Crystal record: Ni3PdPt2Si3 (Amm2)

Ni3PdPt2Si3 was modelled from Pd4Ge2Si3 (Amm2; itself made from Pd2Si by substitution) by replacing Ge by Pt, then replacing 75% of the Pd by Ni in an ordered pattern.

How was it computed?
PBE: plane-wave DFT (VASP), gave the structure
SevenNet-l3i5: machine-learned potential, relaxed for itself

Computing times, on virtual CPUs of a shared server
Method | k-points | One run
PBE (VASP) | 10×6×6 | 3 min on 2 CPUs
r2SCAN (VASP) | 10×6×6 | 2.6 min on 16 CPUs
SevenNet-l3i5 | n/a | 1.2 s on 1 CPU
One run is the wall time to compute the 9-atom cell from scratch, at fixed geometry with those k-points, plus any analysis of its bands, orbitals and charges, which differs between methods.

The density of states is a broadened average over interpolated bands, and can be 20% or more from the value at the Fermi level itself. The properties listed below are for a state with no moment on Ni.

What does the calculation predict?
Formation energy (eV/atom): PBE gives −0.552, SevenNet-l3i5 gives −0.565
Volume per atom (Å³): PBE gives 13.26, SevenNet-l3i5 gives 13.35
Density of states within 0.4 eV of E_F (states/eV per atom): PBE gives 0.27

It has no band gap in PBE.

What is known of its stability?
At 0 K, SevenNet-l3i5 finds almost no stiffness against one strain. Its PBE energy of mixing from Pd4Pt2Si3 and Ni4Pt2Si3 in the Amm2 structure is +51 meV/atom.

Where are the atoms?
The crystal is orthorhombic (Amm2). Its primitive cell in POSCAR format:
Ni3PdPt2Si3
1.0
3.2737 0 0
0 5.6612 3.2198
0 -5.6612 3.2198
Si Pt Pd Ni
3 2 1 3
Direct
0 0.6633 0.3317
0 0.3317 0.6633
0.5 0.9958 0.9958
0 0.0013 0.7213
0 0.7213 0.0013
0 0.2744 0.2744
0.5 0.6134 0.6134
0.5 0.0106 0.3883
0.5 0.3883 0.0106